Relaxed structures: HfWCN

In HfWCN, one C atom in 9 was replaced by B or F. All runs used one cell of 36 atoms, in which the atoms and the lattice relaxed.

B substituting for C in HfWCN (P3m1), 1 in 9, relaxed in r2SCAN:
{"group": "R3m", "cell": {"a": 8.985, "c": 17.366}, "sites": [["B", "3a", 0, 0, 0.7842], ["C", "3a", 0, 0, 0.1177], ["C", "3a", 0, 0, 0.4509], ["C", "18c", 0.0003, 0.3328, 0.1179], ["Hf", "9b", 0.1086, 0.5543, 0.361], ["Hf", "9b", 0.1109, 0.5554, 0.6947], ["Hf", "9b", 0.1109, 0.2218, 0.3612], ["N", "3a", 0, 0, 0.2724], ["N", "3a", 0, 0, 0.604], ["N", "3a", 0, 0, 0.9394], ["N", "18c", 0.0019, 0.334, 0.2723], ["W", "9b", 0.1082, 0.5541, 0.5268], ["W", "9b", 0.1108, 0.2217, 0.5264], ["W", "9b", 0.1109, 0.5554, 0.8599]]}

B substituting for C in HfWCN (P3m1), 1 in 9, relaxed in PBE:
{"group": "R3m", "cell": {"a": 9.023, "c": 17.447}, "sites": [["B", "3a", 0, 0, 0.4509], ["C", "3a", 0, 0, 0.1176], ["C", "3a", 0, 0, 0.7845], ["C", "18c", 0.0003, 0.3328, 0.7847], ["Hf", "9b", 0.1089, 0.5544, 0.0277], ["Hf", "9b", 0.1109, 0.5555, 0.3614], ["Hf", "9b", 0.1111, 0.2221, 0.028], ["N", "3a", 0, 0, 0.2705], ["N", "3a", 0, 0, 0.6058], ["N", "3a", 0, 0, 0.9389], ["N", "18c", 0.0018, 0.3339, 0.9387], ["W", "9b", 0.1081, 0.554, 0.1936], ["W", "9b", 0.1109, 0.2217, 0.1931], ["W", "9b", 0.1109, 0.5555, 0.5267]]}

F substituting for C in HfWCN (P3m1), 1 in 9, relaxed in r2SCAN:
{"group": "R3m", "cell": {"a": 8.939, "c": 17.574}, "sites": [["C", "3a", 0, 0, 0.1182], ["C", "3a", 0, 0, 0.4529], ["C", "18c", 0.0009, 0.3305, 0.7855], ["F", "3a", 0, 0, 0.7793], ["Hf", "9b", 0.1029, 0.5515, 0.3582], ["Hf", "9b", 0.1107, 0.2214, 0.3619], ["Hf", "9b", 0.1109, 0.2218, 0.0286], ["N", "3a", 0, 0, 0.2714], ["N", "3a", 0, 0, 0.6043], ["N", "3a", 0, 0, 0.9345], ["N", "18c", 0.0021, 0.3354, 0.9384], ["W", "9b", 0.101, 0.5505, 0.53], ["W", "9b", 0.1097, 0.5549, 0.1935], ["W", "9b", 0.1109, 0.2218, 0.1932]]}

F substituting for C in HfWCN (P3m1), 1 in 9, relaxed in PBE:
{"group": "R3m", "cell": {"a": 8.983, "c": 17.652}, "sites": [["C", "3a", 0, 0, 0.1196], ["C", "3a", 0, 0, 0.785], ["C", "18c", 0.0014, 0.331, 0.4521], ["F", "3a", 0, 0, 0.4448], ["Hf", "9b", 0.1027, 0.5513, 0.0248], ["Hf", "9b", 0.1108, 0.2216, 0.0287], ["Hf", "9b", 0.1109, 0.2218, 0.6954], ["N", "3a", 0, 0, 0.2708], ["N", "3a", 0, 0, 0.6011], ["N", "3a", 0, 0, 0.9381], ["N", "18c", 0.0001, 0.3313, 0.9384], ["W", "9b", 0.1009, 0.5504, 0.1968], ["W", "9b", 0.1097, 0.5548, 0.8602], ["W", "9b", 0.1108, 0.2217, 0.86]]}
